Relaxed structures: Pb6SSe5

Films of Pb6SSe5 with (010) faces were cut to different thicknesses. Each has the bulk's composition, and bare surfaces. Indices refer to the conventional cell of the ordered crystal (C2/m). On the cubic axes of the simpler crystal in which S and Se aren't told apart, (010) is of the type {110}. The in-plane lattice was held at the bulk's, and all atoms relaxed.

The (010) surface of Pb6SSe5 (C2/m), 6.6 Å film, relaxed in PBE (VASP):
12
Lattice="7.5749 0.0001 0 -2.5272 7.1397 0 0 0 17.4357" pbc="T T F"
Se 0 0 6.603
Se 2.524 3.57 6.601
Pb 5.005 1.724 6.697
Pb 0.043 5.416 6.697
S 3.787 0 8.718
Pb 1.276 1.773 8.718
Se -1.264 3.57 8.718
Pb 3.772 5.366 8.718
Pb 5.005 1.724 10.739
Pb 0.043 5.416 10.739
Se 0 0 10.832
Se 2.524 3.57 10.834

The (010) surface of Pb6SSe5 (C2/m), 13.1 Å film, relaxed in PBE (VASP):
24
Lattice="7.5749 0.0001 0 -2.5272 7.1397 0 0 0 23.996" pbc="T T F"
Se 0 0 6.495
Se 2.524 3.57 6.494
Pb 5.025 1.743 6.611
Pb 0.023 5.396 6.611
S 3.787 0 8.382
Pb 1.301 1.762 8.409
Pb 3.747 5.378 8.409
Se -1.264 3.57 8.468
Se 0 0 11.033
Pb 5.045 1.784 11.021
Se 2.524 3.57 11.002
Pb 0.003 5.356 11.021
Se 3.787 0 12.994
Pb 1.266 1.786 12.975
Se -1.264 3.57 12.963
Pb 3.781 5.353 12.975
Se 0 0 15.528
Pb 5.01 1.808 15.587
S 2.524 3.57 15.614
Pb 0.037 5.332 15.587
Pb 1.287 1.827 17.385
Pb 3.761 5.313 17.385
Se 3.787 0 17.502
Se -1.264 3.57 17.501

The (010) surface of Pb6SSe5 (C2/m), 19.7 Å film, relaxed in PBE (VASP):
36
Lattice="7.5749 0.0001 0 -2.5272 7.1397 0 0 0 30.5563" pbc="T T F"
Se 0 0 6.536
Se 2.524 3.57 6.536
Pb 5.017 1.736 6.692
Pb 0.031 5.404 6.692
S 3.787 0 8.515
Pb 1.298 1.762 8.496
Pb 3.75 5.378 8.496
Se -1.264 3.57 8.572
Se 2.524 3.57 10.944
Se 0 0 10.977
Pb 5.052 1.773 10.959
Pb -0.005 5.367 10.959
Se -1.264 3.57 13.025
Se 3.787 0 13.078
Pb 1.273 1.805 13.078
Pb 3.775 5.335 13.078
Se 0 0 15.278
Pb 4.988 1.823 15.278
S 2.524 3.57 15.278
Pb 0.06 5.316 15.278
Se 3.787 0 17.478
Pb 1.273 1.805 17.478
Se -1.264 3.57 17.531
Pb 3.775 5.335 17.478
Se 0 0 19.579
Pb 5.052 1.773 19.598
Se 2.524 3.57 19.612
Pb -0.005 5.367 19.598
S 3.787 0 22.042
Se -1.264 3.57 21.984
Pb 1.298 1.762 22.06
Pb 3.75 5.378 22.06
Pb 5.017 1.736 23.864
Pb 0.031 5.404 23.864
Se 0 0 24.02
Se 2.524 3.57 24.02
